Relaxed structures: NiCu3Al3

In NiCu3Al3, every Cu atom was replaced by Ru or Ag. Each began in the structure of NiCu3Al3, and the atoms and the lattice relaxed within its symmetry.

NiRu3Al3 (Cm), held on the lattice of NiCu3Al3, relaxed in PBEsol (VASP):
{"group": "Cm", "cell": {"a": 8.743, "b": 3.099, "c": 6.408, "beta": 94.04}, "sites": [["Al", "2a", 0.1433, 0, 0.4143], ["Al", "2a", 0.2881, 0, 0.8732], ["Al", "2a", 0.416, 0, 0.2782], ["Ni", "2a", 0.2149, 0.5, 0.1474], ["Ru", "2a", 0.0819, 0.5, 0.7124], ["Ru", "2a", 0.3583, 0.5, 0.5696], ["Ru", "2a", 0.4975, 0.5, 0.0048]]}
